Relaxed structures: YCoAl2

Films of YCoAl2 with (001) faces were cut to different thicknesses. Each has the bulk's composition, and bare surfaces. The in-plane lattice was held at the bulk's, and all atoms relaxed.

YCoAl2 (Cmcm), relaxed in r2SCAN:
{"group": "Cmcm", "cell": {"a": 4.006, "b": 10.122, "c": 6.963}, "sites": [["Al", "8f", 0, 0.3353, 0.5569], ["Co", "4c", 0, 0.2159, 0.25], ["Y", "4c", 0, 0.0582, 0.75]]}

YCoAl2 (Cmcm), relaxed in PBEsol:
{"group": "Cmcm", "cell": {"a": 3.999, "b": 9.852, "c": 6.977}, "sites": [["Al", "8f", 0, 0.3398, 0.5559], ["Co", "4c", 0, 0.2161, 0.25], ["Y", "4c", 0, 0.06, 0.75]]}

The (001) surface of YCoAl2 (Cmcm), 3.5 Å film, relaxed in r2SCAN:
4
Lattice="5.4427 0.0477 0 -1.5062 3.7112 0 0 0 15.7082" pbc="T T F"
Al 0.775 2.476 6.601
Co 1.911 0.776 7.854
Y 3.437 3.556 7.854
Al 0.775 2.476 9.108

The (001) surface of YCoAl2 (Cmcm), 3.5 Å film, relaxed in PBEsol:
4
Lattice="5.3161 -0.0002 0 -1.5037 3.7051 0 0 0 15.7082" pbc="T T F"
Al 0.721 2.45 6.584
Co 1.891 0.768 7.854
Y 3.323 3.507 7.854
Al 0.721 2.45 9.125

The (001) surface of YCoAl2 (Cmcm), 7.0 Å film, relaxed in r2SCAN:
8
Lattice="5.4427 0.0477 0 -1.5062 3.7112 0 0 0 19.197" pbc="T T F"
Al 0.848 2.505 6.644
Co 2.014 0.818 7.793
Y 3.424 3.551 7.845
Al 0.788 2.481 9.28
Al 3.148 1.278 9.917
Y 0.512 0.208 11.352
Co 1.922 2.941 11.404
Al 3.089 1.254 12.553

The (001) surface of YCoAl2 (Cmcm), 7.0 Å film, relaxed in PBEsol:
8
Lattice="5.3161 -0.0002 0 -1.5037 3.7051 0 0 0 19.197" pbc="T T F"
Al 0.748 2.461 6.628
Co 1.963 0.797 7.794
Y 3.289 3.493 7.843
Al 0.704 2.443 9.279
Al 3.109 1.262 9.918
Y 0.523 0.212 11.354
Co 1.849 2.908 11.403
Al 3.065 1.244 12.569

The (001) surface of YCoAl2 (Cmcm), 10.5 Å film, relaxed in r2SCAN:
12
Lattice="5.4427 0.0477 0 -1.5062 3.7112 0 0 0 22.6858" pbc="T T F"
Al 0.821 2.494 6.632
Co 1.98 0.803 7.79
Y 3.396 3.539 7.862
Al 0.792 2.482 9.259
Al 3.125 1.268 9.985
Y 0.512 0.208 11.343
Co 1.908 2.935 11.343
Al 3.125 1.268 12.7
Al 0.792 2.482 13.427
Y 3.396 3.539 14.824
Co 1.98 0.803 14.896
Al 0.821 2.494 16.054

The (001) surface of YCoAl2 (Cmcm), 10.5 Å film, relaxed in PBEsol:
12
Lattice="5.3161 -0.0002 0 -1.5037 3.7051 0 0 0 22.6858" pbc="T T F"
Al 0.737 2.457 6.613
Co 1.947 0.79 7.783
Y 3.275 3.487 7.86
Al 0.717 2.449 9.261
Al 3.094 1.256 9.98
Y 0.526 0.213 11.343
Co 1.842 2.905 11.343
Al 3.094 1.256 12.706
Al 0.717 2.449 13.425
Y 3.275 3.487 14.826
Co 1.947 0.79 14.902
Al 0.737 2.457 16.072

The (001) surface of YCoAl2 (Cmcm), 14.0 Å film, relaxed in r2SCAN:
16
Lattice="5.4427 0.0477 0 -1.5062 3.7112 0 0 0 26.1746" pbc="T T F"
Al 0.838 2.501 6.644
Co 2.008 0.815 7.803
Y 3.417 3.548 7.857
Al 0.809 2.49 9.269
Al 3.148 1.278 9.989
Co 1.926 2.943 11.35
Y 0.541 0.22 11.366
Al 3.138 1.274 12.69
Al 0.799 2.485 13.485
Co 2.01 0.816 14.825
Y 3.396 3.539 14.808
Al 0.789 2.481 16.185
Al 3.128 1.269 16.906
Y 0.52 0.211 18.318
Co 1.929 2.944 18.372
Al 3.098 1.257 19.53

The (001) surface of YCoAl2 (Cmcm), 14.0 Å film, relaxed in PBEsol:
16
Lattice="5.3161 -0.0002 0 -1.5037 3.7051 0 0 0 26.1746" pbc="T T F"
Al 0.745 2.46 6.617
Co 1.963 0.797 7.789
Y 3.283 3.49 7.852
Al 0.721 2.45 9.264
Al 3.107 1.261 9.979
Co 1.85 2.909 11.341
Y 0.541 0.22 11.364
Al 3.096 1.256 12.7
Al 0.717 2.449 13.475
Co 1.962 0.796 14.834
Y 3.271 3.485 14.811
Al 0.705 2.444 16.196
Al 3.091 1.255 16.911
Y 0.529 0.215 18.322
Co 1.849 2.908 18.386
Al 3.068 1.245 19.557
